Relaxed structures: GaAs

A uniaxial stress strained GaAs along [001]. Positive strain is tensile. The atoms and the rest of the lattice relaxed, so that the only stress is the imposed one.

GaAs (F-43m), -1.5% uniaxial strain along [001], relaxed in PBEsol (GPAW):
{"group": "I-4m2", "cell": {"a": 4.043, "c": 5.604}, "sites": [["As", "2c", 0, 0.5, 0.25], ["Ga", "2a", 0, 0, 0]]}

GaAs (F-43m), -1.5% uniaxial strain along [001], relaxed in PBE (VASP):
{"group": "I-4m2", "cell": {"a": 4.084, "c": 5.663}, "sites": [["As", "2d", 0, 0.5, 0.75], ["Ga", "2a", 0, 0, 0]]}

GaAs (F-43m), +1.5% uniaxial strain along [001], relaxed in PBEsol (GPAW):
{"group": "I-4m2", "cell": {"a": 4.004, "c": 5.775}, "sites": [["As", "2d", 0, 0.5, 0.75], ["Ga", "2a", 0, 0, 0]]}

GaAs (F-43m), +1.5% uniaxial strain along [001], relaxed in PBE (VASP):
{"group": "I-4m2", "cell": {"a": 4.048, "c": 5.836}, "sites": [["As", "2d", 0, 0.5, 0.75], ["Ga", "2a", 0, 0, 0]]}

GaAs (F-43m), +3% uniaxial strain along [001], relaxed in PBEsol (GPAW):
{"group": "I-4m2", "cell": {"a": 3.987, "c": 5.86}, "sites": [["As", "2d", 0, 0.5, 0.75], ["Ga", "2a", 0, 0, 0]]}

GaAs (F-43m), +3% uniaxial strain along [001], relaxed in PBE (VASP):
{"group": "I-4m2", "cell": {"a": 4.034, "c": 5.922}, "sites": [["As", "2d", 0, 0.5, 0.75], ["Ga", "2a", 0, 0, 0]]}

GaAs (F-43m), +3% uniaxial strain along [001], other dimensions held, relaxed in PBEsol (GPAW):
{"group": "I-4m2", "cell": {"a": 4.023, "c": 5.86}, "sites": [["As", "2d", 0, 0.5, 0.75], ["Ga", "2a", 0, 0, 0]]}

GaAs (F-43m), +3% uniaxial strain along [001], other dimensions held, relaxed in PBE (VASP):
{"group": "I-4m2", "cell": {"a": 4.066, "c": 5.922}, "sites": [["As", "2d", 0, 0.5, 0.75], ["Ga", "2a", 0, 0, 0]]}
